Computed properties of ZrNi2As2 (I4/mmm)

ZrNi2As2 was modelled from ZrNi2P2 (I4/mmm) by replacing P by As.

We optimised the atoms and lattice with plane-wave r2SCAN in VASP, keeping the symmetry. For comparison we relaxed it with PBEsol (VASP), the machine-learned potential PET-OMat-S and LDA (GPAW).

Computing times, on virtual CPUs of a shared Intel Xeon server
Method | k-points | One run
r2SCAN (VASP) | 11×11×11 | not given
PBEsol (VASP) | 11×11×11 | not given
LDA (GPAW) | 11×11×11 | 4.2 min on 4 CPUs
MS-PBEl (VASP) | 11×11×11 | not given
PET-OMat-S | n/a | under 1 s on 1 CPU
PBEsol+DMFT (w2dynamics) | 14×14×14 | not given
One run is the wall time to compute the 5-atom cell from scratch, at fixed geometry with those k-points, plus any analysis of its bands, orbitals and charges, which differs between methods. DMFT's k-points and times are for primitive cells, which can have fewer atoms, and one run covers its bands and all the iterations of its loop.

The properties listed below are for a state with no moment on Ni. Optical values are for the mean permittivity over polarisations, from direct transitions, broadened by 0.1 eV or more, and lack excitons, local fields and phonons. They have a k-mesh of their own (20×20×20), which can leave them a few per cent off. Free electrons have Gaussian fillings of 0.2 eV here, and an assumed damping of 0.1 eV. In tests on known metals, the reflectance of orange or red light was typically 5 points off, but up to 30 in coloured ones such as copper and gold. In tests on known crystals, the index and extinction at 193 nm were typically 0.1 off, and at times 0.6. The density of states is a broadened average over interpolated bands, and can be 20% or more from the value at the Fermi level itself.

Property | r2SCAN | PBEsol | PET-OMat-S | LDA
Formation energy (eV/atom) | −0.584 | −0.598 | −0.530 | −0.609
Volume per atom (Å³) | 14.99 | 14.70 | 15.06 | 14.31
Reflectance at 589 nm (%) | 52.9 | 53.2 | n/a | n/a
Refractive index at 589 nm | 2.84 | 2.93 | n/a | n/a
Extinction coefficient at 193 nm | 2.09 | 2.22 | n/a | n/a
Bulk modulus (GPa) | n/a | n/a | 141 | n/a
Density of states at E_F (states/eV per atom) | 0.50 | 0.52 | n/a | 0.50
Highest phonon at Γ (cm⁻¹) | n/a | 283 | 277 | n/a

It has no band gap in r2SCAN, and the states at the Fermi level are mainly Ni d and Zr d. Dynamical mean-field theory (PBEsol+DMFT in w2dynamics; U = 8.5 eV and J = 0.93 eV on Ni d; a static U of 2 eV on As p) describes the paramagnet at 600 K. Such results depend on U and J, and some true Mott insulators stay metals. The paramagnet is a Fermi liquid. It has a mass enhancement of 1.2 and no large unscreened d moment.

At 0 K, PBEsol finds almost no stiffness against one strain.

Tetragonal, I4/mmm (No. 139), with a = 3.698 Å, c = 10.959 Å
As 4e (0, 0, 0.3779)
Ni 4d (0, 1/2, 1/4)
Zr 2a (0, 0, 0)